Computed properties of Al2NP (Pmma)

Al2NP was derived from B2NP (Pmma; itself made from BN by substitution) by replacing B by Al.

Structure relaxed by r2SCAN+D3(BJ) in the program VASP. Also run on that structure: the hybrid HSE06+D3(BJ) (VASP). Relaxed separately: rev-vdW-DF2 (VASP).

Computing times, on virtual CPUs of a shared Intel Xeon server
Method | k-points | One run
r2SCAN+D3(BJ) (VASP) | 5×11×6 | not given
r2SCAN+D3(BJ) (GPAW) | 5×11×6 | 4.7 min on 8 CPUs
rev-vdW-DF2 (VASP) | 5×11×6 | not given
SCAN (VASP) | 5×11×6 | not given
TASK (GPAW) | 5×11×6 | 4 min on 6 CPUs
HSEsol (VASP) | 3×6×4 | not given
HSE06+D3(BJ) (VASP) | 6×12×6 | not given
One run is the wall time to compute the 8-atom cell from scratch, at fixed geometry with those k-points, plus any analysis of its bands, orbitals and charges, which differs between methods. HSE06+D3(BJ) (VASP) takes its exact exchange from every second k-point along each axis.

An atom moved by 1.2 Å as the cell relaxed, so its bonds may not be those that it was built with. The cell's proportions changed by 74% as it relaxed. A machine-learned potential finds that this structure, once disturbed, distorts and gains at least 194 meV per atom. The formation energy's elemental references include orthorhombic P.

The crystal is orthorhombic, Pmma (No. 51), with a = 4.928 Å, b = 3.521 Å, c = 6.493 Å. Its sites are Al 2e (1/4, 0, 0.138), 2f (1/4, 1/2, 0.728); N 2e (3/4, 0, 0.144); P 2f (1/4, 1/2, 0.352).

At 0 K, rev-vdW-DF2 finds it unstable, with imaginary vibration at the zone centre (down to 348i cm⁻¹).

Property | Method and value
Band gap (eV) | r2SCAN+D3(BJ) gives 0.69, HSE06+D3(BJ) gives 1.09, rev-vdW-DF2 gives 0.31
Formation energy (eV/atom) | r2SCAN+D3(BJ) gives −0.760, rev-vdW-DF2 gives −0.692
Volume per atom (Å³) | r2SCAN+D3(BJ) gives 14.09, rev-vdW-DF2 gives 14.48
Harmonic-mean electron mass (m_e) | rev-vdW-DF2 gives 0.161

In r2SCAN+D3(BJ) the gap is indirect; the valence edge is mainly N p and P p; the conduction edge is mainly Al s and Al p. TASK in the program GPAW disagrees on the harmonic-mean electron mass, giving 0.499 m_e. RPA@r2SCAN in the program VASP has no result, as it didn't converge within the allowed steps.